Relaxed structures: Nb2O5

Films of Nb2O5 with (010) faces were cut to different thicknesses. Each has the bulk's composition, and bare surfaces. The in-plane lattice was held at the bulk's, and all atoms relaxed.

The (010) surface of Nb2O5 (Pmmn), 6.4 Å film, relaxed in r2SCAN+rVV10:
7
Lattice="3.9611 0 0 0 3.8156 0 0 0 17.7642" pbc="T T F"
O 0.022 1.908 6.58
O 2.018 0 6.701
Nb 0.233 0 7.002
O 0.151 0 8.882
Nb 0.233 0 10.762
O 2.018 0 11.063
O 0.022 1.908 11.184

The (010) surface of Nb2O5 (Pmmn), 12.9 Å film, relaxed in r2SCAN+rVV10:
14
Lattice="3.9611 0 0 0 3.8156 0 0 0 24.2101" pbc="T T F"
O 3.842 1.908 6.6
O 1.881 0 6.673
Nb 0.1 0 6.999
O 0.038 0 8.881
Nb 0.268 0 10.767
O 2.046 0 10.799
O 0.022 1.908 11.271
O 3.939 0 12.939
O 1.915 1.908 13.411
Nb 3.693 1.908 13.443
O 3.923 1.908 15.329
Nb 3.861 1.908 17.211
O 2.08 1.908 17.537
O 0.119 0 17.61

The (010) surface of Nb2O5 (Pmmn), 19.3 Å film, relaxed in r2SCAN+rVV10:
21
Lattice="3.9611 0 0 0 3.8156 0 0 0 30.656" pbc="T T F"
O 3.889 1.908 6.597
O 1.928 0 6.67
Nb 0.146 0 6.996
O 0.085 0 8.878
Nb 0.315 0 10.764
O 2.093 0 10.798
O 0.067 1.908 11.264
O 0.022 0 12.941
O 1.956 1.908 13.403
Nb 3.735 1.908 13.439
O 3.955 1.908 15.328
Nb 3.735 1.908 17.217
O 1.956 1.908 17.253
O 0.022 0 17.715
O 0.067 1.908 19.392
Nb 0.315 0 19.892
O 2.093 0 19.858
O 0.085 0 21.778
Nb 0.146 0 23.66
O 1.928 0 23.986
O 3.889 1.908 24.059
